Computed properties of Hf2ZrIn4 (P4/mbm)

Hf2ZrIn4 was modelled from Hf3In4 (P4/mbm) by replacing 33.3% of the Hf by Zr in an ordered pattern.

Method
r2SCAN: meta-GGA DFT (VASP), gave the structure
PBEsol: plane-wave DFT (VASP), relaxed for itself
PET-MAD-S 1.6: machine-learned potential, relaxed for itself

Computing times, on virtual CPUs of a shared Intel Xeon server
Method | k-points | One run
r2SCAN (VASP) | 3×3×10 | not given
r2SCAN (GPAW) | 3×3×10 | 14 min on 8 CPUs
PBEsol (VASP) | 3×3×10 | not given
PET-MAD-S 1.6 | n/a | under 1 s on 1 CPU
One run is the wall time to compute the 14-atom cell from scratch, at fixed geometry with those k-points, plus any analysis of its bands, orbitals and charges, which differs between methods.

The density of states is a broadened average over interpolated bands, and can be 20% or more from the value at the Fermi level itself.

Structure
The crystal is tetragonal (P4/mbm). Its primitive cell in extended XYZ format, in Å:
14
Lattice="10.2131 0 0 0 10.2131 0 0 0 3.1286" pbc="T T T"
In 0.444 2.096 1.564
In 9.769 8.117 1.564
In 8.117 0.444 1.564
In 2.096 9.769 1.564
In 5.551 3.01 1.564
In 4.662 7.203 1.564
In 3.01 4.662 1.564
In 7.203 5.551 1.564
Zr 0 5.107 1.564
Zr 5.107 0 1.564
Hf 1.993 7.099 0
Hf 8.22 3.114 0
Hf 3.114 1.993 0
Hf 7.099 8.22 0

Properties
Property | Method and value
Formation energy (eV/atom) | r2SCAN gives −0.146, PBEsol gives −0.109, PET-MAD-S 1.6 gives −0.166
Volume per atom (Å³) | r2SCAN gives 23.31, PBEsol gives 22.71, PET-MAD-S 1.6 gives 23.16
Bulk modulus (GPa) | PET-MAD-S 1.6 gives 83
Density of states within 0.4 eV of E_F (states/eV per atom) | r2SCAN gives 0.63, PBEsol gives 0.69

It has no band gap in r2SCAN, and the states at the Fermi level are mainly Hf d and Zr d.

Stability
At 0 K, PET-MAD-S 1.6 finds it unstable, with imaginary vibration in a supercell of 56 atoms (down to 29i cm⁻¹). Its r2SCAN energy of mixing from Hf3In4 and Zr3In4 in the P4/mbm structure is +14 meV/atom.